Relaxed structures: Ba3Ti2S6

In Ba3Ti2S6, every S atom was replaced by O, Se or Te. Each began in the structure of Ba3Ti2S6, and the atoms and the lattice relaxed within its symmetry.

Ba3Ti2O6 (I4/mmm), relaxed in PBEsol:
{"group": "I4/mmm", "cell": {"a": 3.967, "c": 21.371}, "sites": [["Ba", "2a", 0, 0, 0], ["Ba", "4e", 0, 0, 0.1822], ["O", "4e", 0, 0, 0.3106], ["O", "8g", 0, 0.5, 0.0922], ["Ti", "4e", 0, 0, 0.4]]}

Ba3Ti2Se6 (I4/mmm), spin-polarized, relaxed in r2SCAN (doubtful):
{"group": "I4/mmm", "cell": {"a": 5.013, "c": 25.814}, "sites": [["Ba", "2a", 0, 0, 0], ["Ba", "4e", 0, 0, 0.1753], ["Se", "4e", 0, 0, 0.3016], ["Se", "8g", 0, 0.5, 0.0842], ["Ti", "4e", 0, 0, 0.3961]]}

Ba3Ti2Te6 (I4/mmm), spin-polarized, relaxed in HSE06:
{"group": "I4/mmm", "cell": {"a": 5.459, "c": 27.486}, "sites": [["Ba", "2a", 0, 0, 0], ["Ba", "4e", 0, 0, 0.1672], ["Te", "4e", 0, 0, 0.2963], ["Te", "8g", 0, 0.5, 0.0832], ["Ti", "4e", 0, 0, 0.3903]]}

Ba3Ti2Se6 (I4/mmm), held on the lattice of Ba3Ti2S6, relaxed in PBEsol:
{"group": "I4/mmm", "cell": {"a": 4.719, "c": 24.251}, "sites": [["Ba", "2a", 0, 0, 0], ["Ba", "4e", 0, 0, 0.1749], ["Se", "4e", 0, 0, 0.3005], ["Se", "8g", 0, 0.5, 0.0825], ["Ti", "4e", 0, 0, 0.3987]]}

Ba3Ti2Se6 (I4/mmm), held on the lattice of Ba3Ti2S6, relaxed in r2SCAN:
{"group": "I4/mmm", "cell": {"a": 4.786, "c": 24.814}, "sites": [["Ba", "2a", 0, 0, 0], ["Ba", "4e", 0, 0, 0.1754], ["Se", "4e", 0, 0, 0.3008], ["Se", "8g", 0, 0.5, 0.083], ["Ti", "4e", 0, 0, 0.3977]]}

Ba3Ti2Se6 (I4/mmm), held on the lattice of Ba3Ti2S6, relaxed in HSE06:
{"group": "I4/mmm", "cell": {"a": 4.758, "c": 24.599}, "sites": [["Ba", "2a", 0, 0, 0], ["Ba", "4e", 0, 0, 0.1754], ["Se", "4e", 0, 0, 0.3015], ["Se", "8g", 0, 0.5, 0.0832], ["Ti", "4e", 0, 0, 0.3991]]}
